Relaxed structures: Ta5W3

In Ta5W3, every Ta atom was replaced by Ti, V or Mo. Each began in the structure of Ta5W3, and the atoms and the lattice relaxed within its symmetry.

Ta5W3 (Cmmm), relaxed in PBEsol (our DFT code):
{"group": "Cmmm", "cell": {"a": 6.45, "b": 9.12, "c": 4.565}, "sites": [["Ta", "2a", 0, 0, 0], ["Ta", "4e", 0.25, 0.25, 0], ["Ta", "4h", 0.2462, 0.5, 0.5], ["W", "2b", 0, 0.5, 0], ["W", "4j", 0, 0.2485, 0.5]]}

Ta5W3 (Cmmm), relaxed in AM05 (SIESTA):
{"group": "Cmmm", "cell": {"a": 6.446, "b": 9.114, "c": 4.559}, "sites": [["Ta", "2a", 0, 0, 0], ["Ta", "4e", 0.25, 0.25, 0], ["Ta", "4h", 0.2464, 0.5, 0.5], ["W", "2b", 0, 0.5, 0], ["W", "4j", 0, 0.2486, 0.5]]}

Ti5W3 (Cmmm), relaxed in PBEsol (our DFT code):
{"group": "Cmmm", "cell": {"a": 6.362, "b": 8.945, "c": 4.413}, "sites": [["Ti", "2a", 0, 0, 0], ["Ti", "4e", 0.25, 0.25, 0], ["Ti", "4h", 0.234, 0.5, 0.5], ["W", "2b", 0, 0.5, 0], ["W", "4j", 0, 0.2391, 0.5]]}

V5W3 (Cmmm), relaxed in r2SCAN (our DFT code):
{"group": "Cmmm", "cell": {"a": 6.096, "b": 8.616, "c": 4.315}, "sites": [["V", "2a", 0, 0, 0], ["V", "4e", 0.25, 0.25, 0], ["V", "4h", 0.2487, 0, 0.5], ["W", "2b", 0, 0.5, 0], ["W", "4j", 0, 0.2479, 0.5]]}

V5W3 (Cmmm), relaxed in PBEsol (our DFT code):
{"group": "Cmmm", "cell": {"a": 6.057, "b": 8.577, "c": 4.283}, "sites": [["V", "2a", 0, 0, 0], ["V", "4e", 0.25, 0.25, 0], ["V", "4h", 0.2482, 0, 0.5], ["W", "2b", 0, 0.5, 0], ["W", "4j", 0, 0.2482, 0.5]]}

V5W3 (Cmmm), relaxed in AM05 (SIESTA):
{"group": "Cmmm", "cell": {"a": 6.064, "b": 8.585, "c": 4.285}, "sites": [["V", "2a", 0, 0, 0], ["V", "4e", 0.25, 0.25, 0], ["V", "4h", 0.2483, 0, 0.5], ["W", "2b", 0, 0.5, 0], ["W", "4j", 0, 0.248, 0.5]]}

Mo5W3 (Cmmm), relaxed in r2SCAN (our DFT code):
{"group": "Cmmm", "cell": {"a": 6.321, "b": 8.93, "c": 4.46}, "sites": [["Mo", "2a", 0, 0, 0], ["Mo", "4e", 0.25, 0.25, 0], ["Mo", "4h", 0.2497, 0, 0.5], ["W", "2b", 0, 0.5, 0], ["W", "4j", 0, 0.2506, 0.5]]}

Mo5W3 (Cmmm), relaxed in PBEsol (our DFT code):
{"group": "Cmmm", "cell": {"a": 6.286, "b": 8.865, "c": 4.439}, "sites": [["Mo", "2a", 0, 0, 0], ["Mo", "4e", 0.25, 0.25, 0], ["Mo", "4h", 0.2497, 0, 0.5], ["W", "2b", 0, 0.5, 0], ["W", "4j", 0, 0.2505, 0.5]]}

V5W3 (Cmmm), held on the lattice of Ta5W3, relaxed in r2SCAN (our DFT code):
{"group": "Cmmm", "cell": {"a": 6.493, "b": 9.164, "c": 4.596}, "sites": [["V", "2a", 0, 0, 0], ["V", "4e", 0.25, 0.25, 0], ["V", "4h", 0.2472, 0.5, 0.5], ["W", "2b", 0, 0.5, 0], ["W", "4j", 0, 0.2481, 0.5]]}

V5W3 (Cmmm), held on the lattice of Ta5W3, relaxed in PBEsol (our DFT code):
{"group": "Cmmm", "cell": {"a": 6.451, "b": 9.12, "c": 4.564}, "sites": [["V", "2a", 0, 0, 0], ["V", "4e", 0.25, 0.25, 0], ["V", "4h", 0.2478, 0.5, 0.5], ["W", "2b", 0, 0.5, 0], ["W", "4j", 0, 0.2487, 0.5]]}
